Tetragonal Zr3RuRh2 from first principles

The starting structure is a calculated one from the Alexandria database (agm002385297).

Structure relaxed by r2SCAN in our DFT code. Relaxed separately: the hybrid HSE06 (our DFT code).

Computing times, on virtual CPUs of a shared Intel Xeon server
Method | k-points | One run
r2SCAN (our DFT code) | 11×11×4 | 52 s on 1 CPU
r2SCAN+SOC (our DFT code) | 11×11×4 | 84 s on 2 CPUs
OFR2 (VASP) | 11×11×4 | not given
HSE06 (our DFT code) | 9×9×3 | 47 s on 4 CPUs
PBEsol+DMFT (w2dynamics) | 12×12×4 | not given
One run is the wall time to compute the 6-atom cell from scratch, at fixed geometry with those k-points, plus any analysis of its bands, orbitals and charges, which differs between methods. DMFT's k-points and times are for primitive cells, which can have fewer atoms, and one run covers its bands and all the iterations of its loop.

The plasma energy is the unscreened one, from the bands' slopes on the Fermi surface, which was sampled on a fine grid of its own, and not on the k-mesh. It is not the plasmon's energy, which is shifted by transitions between bands. Among metals that have been measured, Drude fits to optical data mostly come within 10% of such values for simple and noble metals. They are up to about 40% lower for transition metals and their compounds, and lower still for strongly correlated ones. The mean over directions is a root mean square. The product ρλ of resistivity and mean free path follows from the Fermi surface alone, which was sampled on a fine grid of its own, and not on the k-mesh. It assumes one mean free path λ for all electrons, and gives neither ρ nor λ by itself. The smaller it is, the less resistivity a thin film's or wire's surfaces add. As a guide to real films it is rough: among metals that have been measured, fits to resistivity against thickness match it for some, and are larger for most, at times tenfold. The mean over directions is a harmonic one. HSE06 tends to make a metal's bands too wide and its moments too large, so a GGA is often nearer to measurement.

The crystal is tetragonal (P4/mmm). Its primitive cell in POSCAR format:
Zr3RuRh2
1.0
3.2725 0 0
0 3.2725 0
0 0 9.8288
Zr Ru Rh
3 1 2
Direct
0 0 0
0 0 0.3345
0 0 0.6655
0.5 0.5 0.5
0.5 0.5 0.1669
0.5 0.5 0.8331

Method | Formation energy (eV/atom) | Volume per atom (Å³) | Drude plasma energy (mean over directions), in eV | Resistivity times mean free path, ρλ (mean over directions), in 10⁻¹⁶ Ω m²
r2SCAN | −0.774 | 17.54 | 5.45 | 8.7
HSE06 | −0.900 | 17.35 | n/a | n/a

It has no band gap in r2SCAN, and the states at the Fermi level are mainly Zr d and Rh d. It has none in HSE06 either. Dynamical mean-field theory (PBEsol+DMFT in w2dynamics; U = 4.5 eV and J = 0.67 eV on Rh d; U = 4.7 eV and J = 0.62 eV on Ru d) describes the paramagnet at 600 K. Such results depend on U and J. The paramagnet is a Fermi liquid. It has a mass enhancement of 1.1 and no large unscreened d moment.

At 0 K, PBEsol in our DFT code finds no imaginary vibration in a supercell of 192 atoms, though the machine-learned potential SevenNet-l3i5 finds it unstable, with imaginary vibration in a supercell of 24 atoms (down to 72i cm⁻¹).